CaZn3O4 (R-3m)

CaZn3O4 was derived from MgZn3O4 (R-3m; itself made from ZnO by substitution) by replacing Mg by Ca.

Structure relaxed by r2SCAN in the program VASP. Also run on that structure: the hybrid HSE06 (VASP).

Computing times, on virtual CPUs of a shared Intel Xeon server
Method | k-points | One run
r2SCAN (VASP) | 10×10×10 | 4.2 min on 4 CPUs
LMBJ (VASP) | 10×10×10 | 6.8 min on 1 CPU
HSE06 (VASP) | 5×5×5 | 11 min on 16 CPUs
One run is the wall time to compute the 8-atom cell from scratch, at fixed geometry with those k-points, plus any analysis of its bands, orbitals and charges, which differs between methods.

A mobility here is the drift mobility that phonons alone allow, with no impurities, defects or alloy disorder; a Hall mobility can be 0.6 to 2 times that. It is from the Boltzmann equation at the r2SCAN geometry, with bands fitted to a separate HSE06 run and spin–orbit coupling added. The phonons and couplings are PBEsol's, as the program for them takes no meta-GGA. The phonons are adjusted to match the speeds of sound and zone-centre vibrations of r2SCAN (VASP), and PBEsol's permittivity is lowered by a rule tuned to measured ones. In tests with r2SCAN the mobility was 0.7 to 1.2 times the highest measured one for the purest crystals (Si, Ge, GaAs and InP). Across 33 crystals this ratio was typically 1.3, as it was with PBEsol, and between 0.8 and 5 in four cases out of five. A change of under about 10% can be numerical.

The crystal is trigonal (R-3m). Its primitive cell in POSCAR format:
CaZn3O4
1.0
-3.1348 0 0
1.5674 -2.7148 0
1.5674 0.9049 10.0437
O Ca Zn
4 1 3
Direct
0.7614 0.3807 0.1422
0.2386 0.6193 0.8578
0.7463 0.8732 0.6195
0.2537 0.1268 0.3805
0 0 0
0.5073 0.7537 0.261
0.4927 0.2463 0.739
0 0.5 0.5

At 0 K, r2SCAN finds no imaginary vibration at the zone centre.

Band gap (eV): r2SCAN gives 2.20, HSE06 gives 3.30
Formation energy (eV/atom): r2SCAN gives −1.929
Volume per atom (Å³): r2SCAN gives 10.68
Electron mobility at 300 K (mean over directions), in cm²/(V s): r2SCAN gives 229

In r2SCAN the gap is indirect; the valence edge is mainly O p and Zn d; the conduction edge is mainly Zn s and O s.